Co2NiPtGe2Si2 (I4mm)

Co2NiPtGe2Si2 was built from CoNiGeSi (Pmm2; itself made from NiSi by substitution) by making a 1 + 1 superlattice of Ni and Pt (001) planes ({001} on the underlying tetragonal axes), then rearranging the Pt and Ni atoms into a pattern of space group I4mm.

The geometry is from PBEsol (VASP, 500 eV cutoff) under symmetry constraints. Values from the machine-learned potential MACE-MPA-0 follow a separate relaxation.

Computing times, on virtual CPUs of a shared server
Method | k-points | One run
PBEsol (VASP) | 7×7×7 | 1.9 min on 8 CPUs
r2SCAN+rVV10 (VASP) | 7×7×7 | 14 min on 4 CPUs
MACE-MPA-0 | n/a | under 1 s on 1 CPU
One run is the wall time to compute the 16-atom cell from scratch, at fixed geometry with those k-points, plus any analysis of its bands, orbitals and charges, which differs between methods.

The density of states is a broadened average over interpolated bands, and can be 20% or more from the value at the Fermi level itself. The orbitals' densities at the program's own Fermi level add up to more than the PBEsol density of states. Two such values in three are over 10% too low, and some by half. The properties listed below are for a state with no moment on Co or Ni.

The crystal is tetragonal (I4mm). Its primitive cell in POSCAR format:
Co2NiPtGe2Si2
1.0
-3.2231 3.2231 0
3.2231 3.2231 0
0 -3.2231 -9.7614
Si Co Pt Ni Ge
4 4 2 2 4
Direct
0.79 0.79 0.5799
0.29 0.29 0.5799
0.5397 0.5397 0.0794
0.0397 0.0397 0.0794
0.9175 0.9175 0.835
0.4175 0.4175 0.835
0.6676 0.6676 0.3351
0.1676 0.1676 0.3351
0.836 0.336 0.672
0.5825 0.0825 0.165
0.3317 0.8317 0.6635
0.0852 0.5852 0.1704
0.9642 0.4642 0.9284
0.4531 0.9531 0.9062
0.7083 0.2083 0.4166
0.2095 0.7095 0.419

At 0 K, MACE-MPA-0 finds it unstable, with imaginary vibration at the zone centre (down to 30i cm⁻¹). In PBEsol another ordering, of space group Pmm2, lies 5 meV/atom lower.

Method | Formation energy (eV/atom) | Volume per atom (Å³) | Density of states within 0.4 eV of E_F (states/eV per atom)
PBEsol | −0.364 | 12.68 | 0.53
MACE-MPA-0 | −0.276 | 13.10 | n/a

It has no band gap in PBEsol, and the states at the Fermi level are mainly Co d.